Relaxed structures from a DFT study of interstitial As in ZrO2 (Pca21)

They can include metastable forms and reference structures, such as a clean host or a free molecule. Learned potentials proposed many of the starting structures, and made any amorphous part.

A periodic cell (AsO128Zr64, charge +3), relaxed in r2SCAN:
193
Lattice="0 10.1442 10.1948 0 10.1442 -10.1948 -10.5722 10.1442 0" pbc="T T T"
O -1.243 10.366 -8.908
O -3.915 15.082 -8.852
O -6.519 15.425 -8.895
O -9.162 20.095 -8.92
O -7.222 18.092 -8.366
O -1.992 13.067 -8.244
Zr -0.192 8.992 -7.663
Zr -2.823 11.329 -7.607
Zr -5.46 14.055 -7.643
Zr -8.095 16.456 -7.633
O -1.436 10.342 -6.356
O -6.731 15.426 -6.357
O -9.362 20.088 -6.359
O -4.085 15.029 -6.335
O -0.761 7.988 -5.874
O -3.367 12.321 -5.781
O -5.98 13.012 -5.836
O -0.707 13.031 -5.784
O -8.643 17.415 -5.814
O -3.347 17.397 -5.805
O -6.004 18.094 -5.815
O -8.638 22.459 -5.787
Zr -2.519 8.981 -5.091
Zr -5.121 11.312 -5.072
Zr -7.606 14.035 -5.089
Zr -2.483 14.035 -5.074
Zr -5.115 16.413 -5.064
Zr -7.755 19.129 -5.083
Zr -10.417 21.48 -5.08
Zr -10.415 16.627 -5.029
O -1.223 5.267 -3.918
O -3.873 9.956 -3.8
O -6.514 10.309 -3.804
O -1.236 10.333 -3.811
O -3.849 15.025 -3.781
O -6.442 15.384 -3.781
O -1.22 15.397 -3.788
O -9.153 20.096 -3.8
O -3.861 20.124 -3.811
O -6.511 20.467 -3.797
O -9.153 25.155 -3.763
O -8.991 15.071 -3.733
O -1.89 7.924 -3.301
O -7.204 12.995 -3.273
O -4.565 17.43 -3.272
O -7.203 18.088 -3.277
O -4.591 12.329 -3.249
O -1.936 13.031 -3.245
O -9.84 17.441 -3.237
O -1.941 18.083 -3.238
O -9.872 22.468 -3.236
O -7.218 23.163 -3.232
Zr -2.815 6.27 -2.567
Zr -8.079 11.293 -2.569
Zr -5.446 8.965 -2.535
Zr -0.169 9.021 -2.531
Zr -2.811 11.351 -2.536
Zr -5.438 14.018 -2.495
Zr -0.164 14.035 -2.52
Zr -2.809 16.388 -2.523
Zr -8.048 16.464 -2.474
Zr -5.432 19.116 -2.528
Zr -8.104 21.479 -2.523
As -0.194 4.006 -1.665
O -4.067 9.954 -1.257
O -6.708 10.346 -1.259
O -1.431 10.34 -1.266
O -4.049 20.12 -1.268
O -6.699 20.486 -1.254
O -1.444 5.199 -1.195
O -4.093 15.045 -1.229
O -6.766 15.382 -1.22
O -1.432 15.415 -1.243
O -9.358 20.116 -1.248
O -9.362 25.166 -1.201
O -9.432 15.116 -1.051
O -8.729 12.402 -0.787
O -3.318 22.499 -0.754
O -3.331 7.25 -0.743
O -5.987 7.972 -0.711
O -0.721 7.978 -0.72
O -3.373 12.349 -0.72
O -6.028 13.019 -0.682
O -0.719 13.038 -0.69
O -8.659 17.435 -0.661
O -3.364 17.425 -0.7
O -6.019 18.089 -0.731
O -0.709 18.132 -0.675
O -8.635 22.482 -0.675
O -6.001 23.185 -0.68
O -8.635 27.542 -0.678
O -0.695 2.982 -0.351
Zr -5.142 6.278 0.01
Zr -7.749 8.953 -0.004
Zr -2.511 8.977 -0.013
Zr -10.352 11.232 0.035
Zr -5.132 11.322 0.007
Zr -2.495 14.044 0.02
Zr -5.13 16.416 0.038
Zr -7.762 19.137 0.024
Zr -2.497 19.13 -0.004
Zr -10.416 21.496 0.022
Zr -5.124 21.475 -0.007
Zr -7.785 24.194 0.038
Zr -10.421 26.554 0.028
Zr -7.757 14.013 0.087
Zr -2.653 3.863 0.17
Zr -10.439 16.574 0.214
O -1.248 5.266 1.328
O -3.873 9.95 1.285
O -6.519 10.326 1.297
O -1.249 10.336 1.271
O -3.86 15.034 1.318
O -6.494 15.397 1.324
O -1.222 15.419 1.287
O -9.165 20.116 1.289
O -3.884 20.126 1.287
O -6.521 20.515 1.292
O -9.131 15.048 1.381
O -9.163 25.17 1.391
O -4.56 7.295 1.825
O -1.89 7.916 1.782
O -4.587 12.332 1.81
O -1.937 13.019 1.828
O -4.591 17.427 1.833
O -7.226 18.112 1.846
O -1.954 18.126 1.826
O -4.549 22.548 1.765
O -9.857 12.313 1.861
O -7.227 13.011 1.853
O -9.835 17.43 1.942
O -9.88 22.466 1.888
O -7.239 23.195 1.889
O -9.879 27.558 1.868
Zr -0.207 8.982 2.531
Zr -2.832 11.325 2.525
Zr -5.459 19.125 2.536
Zr -0.157 3.883 2.583
Zr -2.804 6.268 2.593
Zr -5.444 8.967 2.562
Zr -8.103 11.319 2.588
Zr -5.461 14.014 2.569
Zr -0.206 14.048 2.551
Zr -8.054 16.391 2.62
Zr -2.818 16.427 2.56
Zr -8.093 21.489 2.56
O -4.071 9.945 3.841
O -1.436 10.289 3.808
O -4.168 15.073 3.848
O -1.554 15.283 3.787
O -9.281 20.006 3.785
O -4.08 20.101 3.84
O -6.709 20.504 3.848
O -1.428 5.27 3.864
O -6.711 10.332 3.85
O -9.371 15.015 3.888
O -6.735 15.386 3.876
O -9.542 25.073 4.087
O -3.429 12.338 4.293
O -0.696 7.977 4.403
O -0.786 12.886 4.395
O -6.016 13.016 4.394
O -3.358 17.401 4.405
O -5.985 18.103 4.359
O -8.614 17.357 4.46
O -8.738 22.504 4.518
Zr -2.718 14.042 5.04
Zr -10.392 21.148 5.042
Zr -2.51 8.934 5.128
Zr -5.151 11.316 5.107
Zr -7.787 14.022 5.138
Zr -10.421 16.393 5.133
Zr -5.172 16.423 5.131
Zr -7.722 19.056 5.099
Zr -10.51 23.894 6.024
O -1.226 10.256 6.371
O -3.892 15.046 6.408
O -6.512 15.395 6.414
O -9.154 19.978 6.361
O -1.91 12.981 6.753
O -4.555 12.369 6.904
O -4.55 17.417 6.941
O -7.189 18.067 6.937
O -9.895 22.246 6.885
O -9.882 17.365 6.995
Zr -2.779 11.357 7.606
Zr -0.17 8.918 7.678
Zr -5.468 14.031 7.686
Zr -8.098 16.388 7.676
O -1.379 10.4 8.93
O -9.306 20.075 8.926
O -4.082 15.036 8.97
O -6.722 15.409 8.961

A periodic cell (AsO64Zr32, charge +3), relaxed in r2SCAN:
97
Lattice="10.5722 0 0 5.2861 -10.1442 0 5.2861 0 -10.1948" pbc="T T T"
Zr 15.998 -8.923 -10.187
Zr 8.06 -1.167 -10.156
O 19.87 -9.884 -8.955
O 14.623 -9.94 -8.905
O 11.973 -5.241 -8.935
O 17.261 -5.242 -8.939
O 14.627 -4.866 -8.917
O 9.316 -4.834 -8.937
O 6.673 -0.153 -8.878
O 11.986 -0.171 -8.916
O 16.568 -7.953 -8.353
O 11.28 -7.931 -8.356
O 13.933 -7.262 -8.39
O 8.625 -7.218 -8.353
O 6.046 -2.857 -8.401
O 11.282 -2.866 -8.406
O 13.897 -2.181 -8.439
O 8.624 -2.154 -8.317
Zr 5.037 -1.169 -7.873
Zr 13.071 -8.908 -7.676
Zr 15.688 -6.261 -7.693
Zr 10.399 -6.218 -7.694
Zr 7.798 -3.9 -7.73
Zr 13.036 -3.876 -7.662
Zr 10.443 -1.152 -7.69
Zr 18.348 -8.946 -7.645
O 9.156 -10.069 -6.365
O 14.489 -9.861 -6.363
O 11.783 -5.27 -6.383
O 6.557 -5.237 -6.418
O 14.39 -4.952 -6.377
O 9.135 -4.809 -6.376
O 11.781 -0.163 -6.352
O 6.419 -0.371 -6.299
O 4.574 -2.458 -6.056
O 9.879 -7.208 -5.851
O 12.512 -2.86 -5.854
O 9.893 -2.197 -5.857
O 12.495 -8.026 -5.84
O 7.278 -7.948 -5.808
O 15.197 -7.18 -5.789
O 7.066 -2.713 -5.485
Zr 16.082 -8.87 -5.09
Zr 13.321 -6.312 -5.097
Zr 8.128 -6.231 -5.116
Zr 5.365 -4.261 -5.084
Zr 10.765 -3.911 -5.109
Zr 13.27 -1.147 -5.068
Zr 10.685 -8.802 -5.006
As 5.737 -1.551 -5.038
Zr 8.459 -1.069 -5.001
O 14.799 -9.948 -3.778
O 6.683 -5.314 -3.844
O 11.984 -5.244 -3.83
O 14.582 -4.966 -3.796
O 9.335 -4.842 -3.839
O 6.888 -0.107 -3.827
O 12.041 -0.149 -3.784
O 9.337 -9.848 -3.743
O 11.306 -7.889 -3.287
O 13.948 -7.299 -3.303
O 8.671 -7.222 -3.307
O 11.307 -2.852 -3.314
O 3.349 -2.181 -3.325
O 6.026 -7.93 -3.245
O 5.886 -2.975 -3.215
O 8.709 -2.158 -3.204
Zr 7.745 -3.851 -2.584
Zr 7.791 -8.899 -2.523
Zr 13.092 -8.92 -2.493
Zr 5.118 -6.286 -2.496
Zr 10.395 -6.195 -2.545
Zr 13.047 -3.87 -2.549
Zr 10.496 -1.192 -2.455
Zr 5.047 -1.158 -2.446
O 14.439 -9.939 -1.27
O 6.521 -5.243 -1.289
O 11.79 -5.227 -1.279
O 3.861 -4.866 -1.27
O 9.143 -4.823 -1.289
O 6.471 -0.147 -1.272
O 9.125 -9.95 -1.226
O 1.238 -0.135 -1.224
O 1.9 -2.832 -0.771
O 7.184 -2.84 -0.789
O 7.205 -7.9 -0.706
O 12.486 -7.931 -0.712
O 4.547 -7.242 -0.716
O 9.847 -7.229 -0.742
O 4.521 -2.176 -0.701
O 9.884 -2.12 -0.629
Zr 8.039 -1.151 -0.052
Zr 5.453 -8.91 -0.003
Zr 8.089 -6.202 -0.03
Zr 13.35 -6.234 -0.012
Zr 5.455 -3.873 -0.035
Zr 10.722 -3.873 -0.01

A periodic cell (AsO64Zr32, charge +3), relaxed in r2SCAN:
97
Lattice="10.5722 0 0 5.2861 -10.1442 0 5.2861 0 -10.1948" pbc="T T T"
Zr 13.359 -6.263 -10.156
Zr 10.75 -3.858 -10.194
Zr 16.017 -3.852 -10.163
O 19.93 -9.956 -8.922
O 14.625 -9.926 -8.927
O 17.3 -5.256 -8.906
O 11.978 -5.248 -8.89
O 14.643 -4.893 -8.903
O 9.331 -4.842 -8.94
O 6.706 -0.187 -8.94
O 11.992 -0.184 -8.933
O 11.353 -7.946 -8.399
O 16.604 -7.942 -8.424
O 8.65 -7.275 -8.436
O 13.953 -2.217 -8.39
O 13.94 -7.249 -8.325
O 6.022 -2.906 -8.331
O 11.298 -2.885 -8.347
O 8.644 -2.168 -8.349
Zr 10.372 -6.255 -7.841
Zr 13.102 -8.988 -7.722
Zr 18.345 -8.964 -7.66
Zr 15.756 -6.237 -7.687
Zr 13.08 -3.87 -7.671
Zr 5.125 -1.215 -7.702
Zr 10.421 -1.172 -7.683
Zr 7.81 -3.899 -7.634
O 9.109 -10.063 -6.39
O 14.445 -9.908 -6.369
O 6.53 -5.258 -6.351
O 14.533 -4.791 -6.371
O 6.59 -0.218 -6.432
O 11.796 -0.209 -6.377
O 11.779 -5.436 -6.311
O 9.196 -5.026 -6.35
O 9.884 -7.588 -6.026
O 7.247 -7.947 -5.851
O 15.196 -7.275 -5.862
O 12.53 -2.972 -5.831
O 7.31 -2.911 -5.789
O 9.905 -2.182 -5.836
O 4.661 -2.106 -5.764
O 12.387 -7.811 -5.546
Zr 10.671 -9.395 -5.12
Zr 16.066 -8.989 -5.104
Zr 8.008 -6.238 -5.05
Zr 5.529 -3.82 -5.092
Zr 13.331 -1.262 -5.087
Zr 8.159 -1.189 -5.106
As 11.042 -6.72 -4.961
Zr 13.74 -6.141 -5.037
Zr 10.723 -3.815 -5.036
O 9.318 -10.042 -3.795
O 14.655 -9.937 -3.834
O 6.754 -5.238 -3.788
O 12.18 -5.221 -3.789
O 14.788 -4.879 -3.785
O 6.708 -0.244 -3.839
O 12.006 -0.184 -3.827
O 9.336 -4.762 -3.726
O 11.187 -7.994 -3.362
O 6.043 -7.933 -3.311
O 8.651 -7.248 -3.298
O 11.316 -2.848 -3.296
O 3.379 -2.228 -3.282
O 8.666 -2.142 -3.266
O 14.012 -7.259 -3.246
O 6.032 -2.874 -3.242
Zr 13.073 -8.947 -2.593
Zr 7.775 -8.952 -2.546
Zr 5.208 -6.272 -2.472
Zr 13.101 -3.859 -2.487
Zr 7.789 -3.837 -2.52
Zr 5.129 -1.23 -2.491
Zr 10.423 -1.157 -2.545
Zr 10.333 -6.185 -2.419
O 9.164 -9.948 -1.265
O 14.439 -9.909 -1.291
O 3.872 -4.888 -1.262
O 1.233 -0.167 -1.28
O 6.529 -0.168 -1.293
O 6.528 -5.227 -1.229
O 11.764 -5.214 -1.247
O 9.133 -4.88 -1.213
O 7.205 -7.926 -0.76
O 12.461 -7.9 -0.847
O 9.825 -7.264 -0.716
O 4.597 -7.226 -0.659
O 1.927 -2.861 -0.707
O 7.216 -2.843 -0.698
O 4.566 -2.185 -0.71
O 9.87 -2.162 -0.723
Zr 5.453 -8.961 -0.012
Zr 10.755 -8.962 -0.027
Zr 13.346 -6.246 -0.04
Zr 2.799 -1.173 -0.007
Zr 8.102 -1.146 -0.028

A periodic cell (AsO64Zr32, charge +5), relaxed in r2SCAN:
97
Lattice="10.5722 0 0 5.2861 -10.1442 0 5.2861 0 -10.1948" pbc="T T T"
Zr 13.297 -6.321 -10.178
Zr 10.64 -8.991 -10.125
Zr 15.938 -8.988 -10.143
Zr 15.916 -3.925 -10.069
Zr 8.033 -1.157 -10.102
Zr 13.298 -1.143 -10.092
O 11.876 -5.283 -8.998
O 9.245 -4.885 -8.962
O 14.605 -10.015 -8.909
O 19.887 -10.011 -8.883
O 14.52 -4.935 -8.885
O 6.645 -0.202 -8.868
O 11.944 -0.165 -8.861
O 17.207 -5.298 -8.832
O 11.371 -7.875 -8.573
O 8.69 -7.339 -8.556
O 16.599 -7.875 -8.529
O 13.995 -7.363 -8.521
O 11.229 -2.872 -8.458
O 13.923 -2.278 -8.442
O 8.622 -2.231 -8.379
O 5.966 -2.913 -8.317
Zr 12.906 -3.947 -7.769
Zr 13.046 -9.008 -7.685
Zr 18.329 -8.907 -7.673
Zr 10.38 -6.243 -7.673
Zr 15.634 -6.285 -7.591
Zr 7.759 -3.934 -7.639
Zr 5.109 -1.233 -7.601
Zr 10.39 -1.208 -7.588
O 14.439 -9.963 -6.36
O 9.138 -9.911 -6.36
O 11.651 -5.189 -6.391
O 14.143 -5.109 -6.424
O 9.047 -4.997 -6.363
O 6.514 -0.262 -6.312
O 11.782 -0.127 -6.309
O 6.382 -5.072 -6.177
O 12.395 -7.991 -6.074
O 17.734 -7.803 -6.049
O 9.882 -7.425 -6.041
O 15.035 -7.368 -5.945
O 12.621 -2.825 -5.867
O 9.89 -2.233 -5.854
O 4.576 -2.166 -5.836
O 7.31 -2.895 -5.739
Zr 10.783 -9.005 -5.094
Zr 16.075 -8.857 -5.076
Zr 13.347 -0.953 -5.102
Zr 13.272 -6.6 -5.018
Zr 8.369 -6.497 -5.038
Zr 10.824 -3.865 -5.012
Zr 14.341 -3.736 -4.969
Zr 8.186 -1.097 -5.047
As 6.509 -4.057 -4.703
O 5.081 -4.978 -3.99
O 10.111 -5.331 -3.886
O 12.871 -4.819 -3.936
O 9.504 -10.118 -3.804
O 14.78 -9.957 -3.783
O 7.674 -4.909 -3.808
O 11.743 -7.648 -3.664
O 6.845 -0.083 -3.735
O 12.105 -0.058 -3.722
O 6.414 -7.642 -3.597
O 9.065 -7.615 -3.472
O 3.45 -2.337 -3.453
O 14.271 -7.371 -3.408
O 6.243 -2.836 -3.405
O 8.821 -2.248 -3.397
O 11.407 -2.809 -3.239
Zr 13.176 -8.903 -2.487
Zr 5.201 -1.219 -2.507
Zr 10.463 -1.187 -2.511
Zr 7.862 -8.904 -2.443
Zr 5.326 -6.491 -2.322
Zr 10.587 -6.514 -2.344
Zr 8.046 -3.605 -2.12
Zr 13.082 -3.643 -2.135
O 9.125 -10.13 -1.268
O 3.861 -5.061 -1.34
O 6.531 -5.083 -1.334
O 14.383 -10.096 -1.231
O 9.184 -5.084 -1.232
O 11.78 -5.123 -1.23
O 1.194 -0.089 -1.192
O 6.453 -0.081 -1.232
O 6.819 -7.674 -1.063
O 12.124 -7.698 -1.054
O 4.175 -2.479 -1.007
O 9.472 -7.592 -0.925
O 14.813 -7.53 -0.888
O 9.509 -2.479 -0.917
O 6.872 -2.621 -0.787
O 12.164 -2.679 -0.615
Zr 13.288 -6.281 -0.003
Zr 5.332 -3.918 -0.047

A periodic cell (AsO128Zr64, charge +5), relaxed in r2SCAN:
193
Lattice="0 10.1442 10.1948 0 10.1442 -10.1948 -10.5722 10.1442 0" pbc="T T T"
O -6.54 15.415 -8.983
O -1.224 10.304 -8.919
O -3.88 15.037 -8.936
O -9.152 20.086 -8.915
O -1.928 13.002 -8.443
O -7.182 18.093 -8.423
Zr -2.785 11.334 -7.655
Zr -5.427 14.067 -7.675
Zr -8.091 16.408 -7.683
Zr -0.16 8.937 -7.637
O -1.389 10.36 -6.377
O -4.052 15.034 -6.37
O -6.685 15.424 -6.414
O -9.354 20.085 -6.367
O -8.71 22.472 -6.017
O -0.745 7.943 -5.85
O -3.319 12.344 -5.853
O -0.74 13.004 -5.903
O -5.943 13.052 -5.869
O -8.588 17.427 -5.872
O -3.34 17.446 -5.884
O -5.969 18.116 -5.819
Zr -10.398 21.491 -5.165
Zr -2.411 9.056 -5.098
Zr -5.055 11.392 -5.133
Zr -7.711 14.042 -5.13
Zr -2.428 14.038 -5.089
Zr -10.34 16.408 -5.126
Zr -5.078 16.418 -5.113
Zr -7.754 19.11 -5.106
O -6.462 10.334 -3.85
O -0.871 5.137 -3.847
O -3.824 9.969 -3.805
O -1.163 10.362 -3.827
O -8.959 15.072 -3.826
O -3.737 15.068 -3.789
O -0.982 15.302 -3.784
O -6.396 15.408 -3.837
O -3.819 20.103 -3.829
O -9.114 20.233 -3.821
O -6.449 20.513 -3.824
O -9.569 22.846 -3.607
O -1.845 7.978 -3.381
O -9.771 17.485 -3.354
O -4.501 12.372 -3.32
O -7.137 13.018 -3.314
O -1.836 12.96 -3.29
O -4.531 17.427 -3.28
O -1.871 18.035 -3.35
O -7.176 18.138 -3.287
O -7.017 23.18 -3.25
Zr -5.411 9.014 -2.588
Zr -0.103 8.976 -2.597
Zr -5.394 14.058 -2.57
Zr -8.02 16.427 -2.572
Zr -5.418 19.103 -2.567
Zr -0.026 3.846 -2.549
Zr -2.793 11.341 -2.536
Zr -8.048 11.385 -2.543
Zr -2.774 16.432 -2.504
Zr -8.021 21.488 -2.547
Zr -0.171 13.931 -2.422
Zr -2.51 6.521 -2.195
O -4.099 9.97 -1.274
O -6.664 10.297 -1.307
O -1.402 10.298 -1.265
O -9.3 15.045 -1.285
O -6.683 15.422 -1.276
O -9.348 20.124 -1.283
O -4.05 20.142 -1.267
O -6.712 20.484 -1.274
O -9.375 25.292 -1.345
O -1.348 5.167 -1.243
O -4.083 15.028 -1.205
O -1.464 15.359 -1.235
O -0.923 7.746 -0.961
O -6.258 7.757 -1.025
O -3.549 22.688 -0.983
O -8.766 22.59 -0.902
O -0.768 2.807 -0.774
O -8.659 12.352 -0.777
O -6.01 13.005 -0.801
O -8.7 17.444 -0.759
O -0.775 18.081 -0.755
O -3.525 7.452 -0.72
O -3.361 12.328 -0.739
O -0.779 12.981 -0.72
O -3.379 17.417 -0.726
O -6 18.103 -0.739
O -6.084 23.088 -0.698
O -8.771 27.633 -0.479
Zr -7.729 14.022 -0.051
Zr -2.466 3.862 0.008
Zr -5.161 6.27 0.002
Zr -7.748 9.055 0.039
Zr -10.428 11.324 0.003
Zr -5.124 11.37 0
Zr -2.548 14.027 0.044
Zr -10.399 16.362 -0.038
Zr -5.139 16.421 0.017
Zr -7.763 19.095 -0.013
Zr -2.494 19.108 0.005
Zr -10.401 21.448 0.006
Zr -5.123 21.424 0.029
Zr -7.808 24.182 -0.035
Zr -10.522 26.552 0.036
Zr -2.486 9.05 0.051
O -9.177 14.986 1.228
O -9.188 25.169 1.222
O -1.226 5.268 1.284
O -3.858 9.992 1.279
O -6.487 10.317 1.253
O -1.202 10.336 1.275
O -6.53 15.4 1.279
O -1.282 15.409 1.292
O -9.141 20.117 1.259
O -3.866 20.115 1.278
O -6.511 20.467 1.26
O -3.891 15.012 1.399
O -7.17 12.989 1.731
O -9.867 17.429 1.73
O -9.821 22.515 1.746
O -4.579 7.277 1.775
O -1.907 7.956 1.772
O -9.856 12.342 1.766
O -4.567 12.377 1.797
O -1.903 13.022 1.808
O -4.553 17.417 1.841
O -7.205 18.071 1.786
O -1.959 18.08 1.827
O -4.542 22.498 1.771
O -7.205 23.197 1.763
O -9.927 27.494 1.899
Zr -8.179 16.368 2.382
Zr -2.792 6.245 2.541
Zr -0.162 8.961 2.532
Zr -8.083 11.31 2.485
Zr -2.792 11.353 2.542
Zr -0.135 14.062 2.503
Zr -2.793 16.39 2.549
Zr -5.434 19.105 2.517
Zr -8.081 21.541 2.49
Zr -0.163 3.892 2.556
Zr -5.432 8.947 2.573
Zr -5.508 14.01 2.585
O -4.046 9.974 3.817
O -6.723 10.318 3.804
O -1.41 10.32 3.814
O -9.48 15.123 3.836
O -6.971 15.238 3.759
O -1.418 15.374 3.824
O -9.339 20.145 3.787
O -4.024 20.077 3.826
O -6.642 20.581 3.767
O -9.32 25.158 3.799
O -1.466 5.282 3.865
O -4.103 15.119 4.054
O -0.647 7.95 4.339
O -3.346 12.387 4.284
O -6.072 12.953 4.318
O -0.627 12.975 4.273
O -8.565 17.526 4.298
O -5.994 18.165 4.34
O -8.579 22.458 4.354
O -3.318 17.352 4.498
Zr -7.783 19.425 5.006
Zr -2.455 8.951 5.077
Zr -5.089 11.31 5.055
Zr -2.265 13.898 5.103
Zr -10.387 21.469 5.094
Zr -7.822 13.733 5.211
Zr -10.382 16.456 5.159
Zr -6.925 16.651 5.203
As -4.194 16.21 5.506
O -5.682 15.319 6.144
O -8.409 15.516 6.212
O -1.178 10.303 6.366
O -9.103 20.137 6.376
O -3.227 15.218 6.498
O -4.422 12.417 6.733
O -7.179 18.041 6.732
O -1.776 12.927 6.839
O -4.42 17.413 6.821
O -9.762 22.49 6.844
O -9.806 17.451 7.018
Zr -2.761 11.308 7.601
Zr -0.162 8.974 7.662
Zr -5.217 13.836 7.888
Zr -8.057 16.664 8.06
O -6.695 15.294 8.818
O -1.447 10.328 8.927
O -4.012 15.185 8.932
O -9.335 20.103 8.924

A periodic cell (AsO64Zr32, charge +1), relaxed in r2SCAN:
97
Lattice="10.5722 0 0 5.2861 -10.1442 0 5.2861 0 -10.1948" pbc="T T T"
Zr 13.377 -6.25 -10.163
Zr 10.844 -3.86 -10.171
Zr 15.972 -3.799 -10.16
Zr 8.094 -1.238 -10.176
Zr 17.455 -6.671 -9.939
O 14.614 -9.923 -8.924
O 19.922 -9.911 -8.948
O 12.047 -5.196 -8.889
O 14.605 -4.833 -8.892
O 6.704 -0.164 -8.93
O 11.962 -0.162 -8.938
O 17.118 -5.113 -8.747
O 9.359 -4.486 -8.719
O 16.552 -7.862 -8.472
O 11.262 -7.913 -8.44
O 6.003 -2.766 -8.402
O 11.346 -2.785 -8.363
O 13.945 -2.136 -8.375
O 8.505 -7.186 -8.275
O 13.907 -7.215 -8.312
O 8.571 -2.042 -8.269
Zr 13.022 -8.924 -7.658
Zr 10.38 -6.17 -7.683
Zr 18.353 -8.965 -7.645
Zr 7.763 -3.811 -7.594
Zr 13.052 -3.818 -7.635
Zr 10.388 -1.164 -7.64
Zr 5.121 -1.126 -7.646
Zr 15.589 -6.171 -7.514
O 9.14 -9.928 -6.373
O 14.439 -9.901 -6.377
O 11.759 -5.22 -6.367
O 11.8 -0.176 -6.388
O 6.5 -0.145 -6.379
O 6.48 -5.223 -6.299
O 9.116 -4.877 -6.304
O 14.401 -4.845 -6.343
O 7.193 -7.94 -5.879
O 12.485 -7.935 -5.838
O 9.865 -7.253 -5.828
O 15.136 -7.232 -5.779
O 12.5 -2.868 -5.79
O 7.205 -2.832 -5.78
O 4.577 -2.156 -5.82
O 9.872 -2.169 -5.817
Zr 16.033 -8.965 -5.128
Zr 10.733 -8.934 -5.092
Zr 8.096 -6.271 -5.121
Zr 13.331 -6.246 -5.099
Zr 10.722 -3.873 -5.091
Zr 5.449 -3.834 -5.078
Zr 13.374 -1.178 -5.109
Zr 8.1 -1.145 -5.119
O 9.349 -9.967 -3.832
O 14.663 -9.957 -3.843
O 11.986 -5.277 -3.791
O 6.753 -5.236 -3.835
O 9.358 -4.882 -3.804
O 14.621 -4.868 -3.849
O 6.72 -0.19 -3.842
O 11.988 -0.209 -3.837
O 6.1 -7.943 -3.385
O 8.687 -7.28 -3.261
O 13.946 -7.269 -3.348
O 3.348 -2.222 -3.266
O 8.656 -2.198 -3.294
O 11.317 -7.963 -3.242
O 6.009 -2.923 -3.228
O 11.301 -2.924 -3.238
Zr 5.222 -6.233 -2.751
Zr 7.786 -8.983 -2.582
Zr 13.123 -8.979 -2.601
Zr 10.411 -6.245 -2.596
Zr 5.12 -1.228 -2.594
Zr 10.416 -1.198 -2.592
Zr 7.818 -3.909 -2.536
Zr 13.055 -3.906 -2.524
O 9.164 -10 -1.31
O 14.488 -10.031 -1.318
O 6.592 -5.342 -1.292
O 9.175 -4.938 -1.252
O 4.11 -4.834 -1.347
O 6.523 -0.368 -1.322
O 1.27 -0.24 -1.294
O 11.752 -5.248 -1.238
O 4.728 -7.501 -1.124
O 12.61 -8.327 -0.701
O 7.36 -8.013 -0.706
O 1.962 -2.932 -0.699
O 7.298 -2.928 -0.692
O 4.595 -2.165 -0.664
O 9.867 -2.178 -0.749
O 10.13 -7.249 -0.623
Zr 10.675 -9.215 -0.082
Zr 5.533 -9.068 -0.025
As 4.077 -6.187 -0.019
Zr 8.099 -1.16 -0.021

A periodic cell (AsO64Zr32, charge +5), relaxed in HSE06:
97
Lattice="10.5722 0 0 5.2861 -10.1442 0 5.2861 0 -10.1948" pbc="T T T"
Zr 16.039 -8.964 -10.162
Zr 10.698 -8.901 -10.185
Zr 10.726 -3.877 -10.154
Zr 8.061 -1.238 -10.166
O 14.648 -10.005 -8.877
O 19.977 -9.934 -8.869
O 17.332 -5.256 -8.88
O 9.32 -4.892 -8.906
O 14.774 -4.943 -8.924
O 12 -0.229 -8.923
O 6.707 -0.079 -8.91
O 12.287 -5.245 -8.822
O 8.476 -7.469 -8.601
O 6.052 -2.74 -8.563
O 14.034 -2.163 -8.568
O 16.471 -8.002 -8.401
O 13.754 -7.301 -8.362
O 11.376 -2.877 -8.428
O 8.641 -2.226 -8.423
O 11.239 -7.53 -8.252
Zr 5.114 -1.172 -7.652
Zr 13.146 -9.21 -7.616
Zr 18.249 -9.087 -7.631
Zr 15.698 -6.292 -7.585
Zr 7.583 -3.805 -7.577
Zr 13.168 -3.609 -7.601
Zr 10.388 -1.281 -7.64
As 12.433 -6.421 -7.479
Zr 9.622 -6.327 -7.462
O 13.712 -5.457 -6.63
O 11.273 -5.369 -6.571
O 5.949 -4.948 -6.389
O 6.449 -0.053 -6.362
O 9.066 -10.118 -6.322
O 14.399 -10.083 -6.313
O 8.559 -5.109 -6.258
O 11.72 -0.23 -6.329
O 12.475 -7.687 -6.169
O 14.838 -2.521 -6.186
O 17.658 -7.864 -6.017
O 9.703 -2.4 -5.97
O 12.359 -2.903 -5.891
O 6.987 -2.663 -5.91
O 15.071 -7.384 -5.79
O 9.62 -7.464 -5.741
Zr 16.052 -8.959 -5.07
Zr 13.31 -1.254 -5.065
Zr 10.667 -9.013 -5.043
Zr 10.662 -3.885 -5.033
Zr 8.104 -1.241 -5.011
Zr 5.379 -3.681 -4.906
Zr 7.925 -6.515 -4.728
Zr 13.401 -6.538 -4.678
O 12.07 -5.18 -3.85
O 14.694 -5.042 -3.899
O 9.411 -10.033 -3.776
O 14.72 -10.013 -3.779
O 9.442 -5.034 -3.806
O 6.745 -0.141 -3.799
O 12.079 -0.144 -3.768
O 6.76 -5.119 -3.736
O 11.68 -7.739 -3.639
O 6.345 -7.721 -3.507
O 3.629 -2.396 -3.537
O 11.435 -2.778 -3.434
O 8.816 -2.305 -3.403
O 6.191 -2.73 -3.279
O 8.893 -7.426 -3.161
O 14.237 -7.447 -3.14
Zr 13.108 -3.855 -2.578
Zr 13.096 -9.033 -2.489
Zr 10.546 -6.279 -2.545
Zr 5.256 -6.224 -2.479
Zr 7.857 -3.824 -2.482
Zr 5.17 -1.184 -2.473
Zr 10.495 -1.204 -2.52
Zr 7.806 -9.015 -2.435
O 11.853 -5.216 -1.289
O 3.922 -4.874 -1.329
O 9.242 -4.9 -1.312
O 6.537 -0.162 -1.266
O 9.153 -10.021 -1.217
O 14.478 -9.936 -1.228
O 6.579 -5.226 -1.178
O 1.194 -0.119 -1.234
O 12.419 -7.872 -0.897
O 12.477 -2.794 -0.911
O 9.818 -2.259 -0.863
O 7.18 -7.891 -0.763
O 7.196 -2.839 -0.759
O 4.547 -2.253 -0.761
O 9.875 -7.293 -0.724
O 4.598 -7.23 -0.722
Zr 8.196 -6.221 -0.13
Zr 13.358 -6.215 -0.082
Zr 10.752 -3.897 -0.003
Zr 8.123 -1.175 -0.048
